Relaxed structures: In2PSb

Biaxial strain was applied to In2PSb in the (0001) plane. Positive strain is tensile. Indices refer to the conventional cell of the ordered crystal (R-3m). The atoms and the rest of the lattice relaxed, so that the only stress is the imposed one.

In2PSb (R-3m), relaxed in PBEsol (GPAW):
{"group": "R-3m", "cell": {"a": 3.932, "c": 21.183}, "sites": [["In", "6c", 0, 0, 0.2622], ["P", "3a", 0, 0, 0], ["Sb", "3b", 0, 0, 0.5]]}

In2PSb (R-3m), +1% biaxial strain in the (0001) plane, relaxed in PBEsol (GPAW):
{"group": "R-3m", "cell": {"a": 3.971, "c": 20.961}, "sites": [["In", "6c", 0, 0, 0.2619], ["P", "3a", 0, 0, 0], ["Sb", "3b", 0, 0, 0.5]]}

In2PSb (R-3m), +2% biaxial strain in the (0001) plane, relaxed in PBEsol (GPAW):
{"group": "R-3m", "cell": {"a": 4.01, "c": 20.737}, "sites": [["In", "6c", 0, 0, 0.2617], ["P", "3a", 0, 0, 0], ["Sb", "3b", 0, 0, 0.5]]}

In2PSb (R-3m), +3% biaxial strain in the (0001) plane, relaxed in PBEsol (GPAW):
{"group": "R-3m", "cell": {"a": 4.049, "c": 20.494}, "sites": [["In", "6c", 0, 0, 0.2614], ["P", "3a", 0, 0, 0], ["Sb", "3b", 0, 0, 0.5]]}

In2PSb (R-3m), +3% biaxial strain in the (0001) plane, other dimensions held, relaxed in PBEsol (GPAW):
{"group": "R-3m", "cell": {"a": 4.049, "c": 21.186}, "sites": [["In", "6c", 0, 0, 0.2623], ["P", "3a", 0, 0, 0], ["Sb", "3b", 0, 0, 0.5]]}
